Relaxed structures: MgInAlO4

A uniaxial stress strained MgInAlO4 along [0001]. Positive strain is tensile. Indices refer to the conventional cell of the ordered crystal (R3m). The atoms and the rest of the lattice relaxed, so that the only stress is the imposed one.

MgInAlO4 (R3m), -1% uniaxial strain along [0001], relaxed in r2SCAN (VASP):
{"group": "R3m", "cell": {"a": 3.29, "c": 24.853}, "sites": [["Al", "3a", 0, 0, 0.7881], ["In", "3a", 0, 0, 0.0032], ["Mg", "3a", 0, 0, 0.2147], ["O", "3a", 0, 0, 0.1232], ["O", "3a", 0, 0, 0.2941], ["O", "3a", 0, 0, 0.7142], ["O", "3a", 0, 0, 0.8625]]}

MgInAlO4 (R3m), -1% uniaxial strain along [0001], relaxed in PBEsol (Quantum ESPRESSO):
{"group": "R3m", "cell": {"a": 3.292, "c": 24.91}, "sites": [["Al", "3a", 0, 0, 0.788], ["In", "3a", 0, 0, 0.0034], ["Mg", "3a", 0, 0, 0.2149], ["O", "3a", 0, 0, 0.123], ["O", "3a", 0, 0, 0.2943], ["O", "3a", 0, 0, 0.714], ["O", "3a", 0, 0, 0.8624]]}

MgInAlO4 (R3m), +2% uniaxial strain along [0001], other dimensions held, relaxed in r2SCAN (VASP):
{"group": "R3m", "cell": {"a": 3.28, "c": 25.606}, "sites": [["Al", "3a", 0, 0, 0.212], ["In", "3a", 0, 0, 0.9962], ["Mg", "3a", 0, 0, 0.7845], ["O", "3a", 0, 0, 0.1387], ["O", "3a", 0, 0, 0.2854], ["O", "3a", 0, 0, 0.7059], ["O", "3a", 0, 0, 0.8773]]}

MgInAlO4 (R3m), +2% uniaxial strain along [0001], other dimensions held, relaxed in PBEsol (Quantum ESPRESSO):
{"group": "R3m", "cell": {"a": 3.282, "c": 25.665}, "sites": [["Al", "3a", 0, 0, 0.7879], ["In", "3a", 0, 0, 0.004], ["Mg", "3a", 0, 0, 0.2156], ["O", "3a", 0, 0, 0.1225], ["O", "3a", 0, 0, 0.2944], ["O", "3a", 0, 0, 0.7145], ["O", "3a", 0, 0, 0.8612]]}
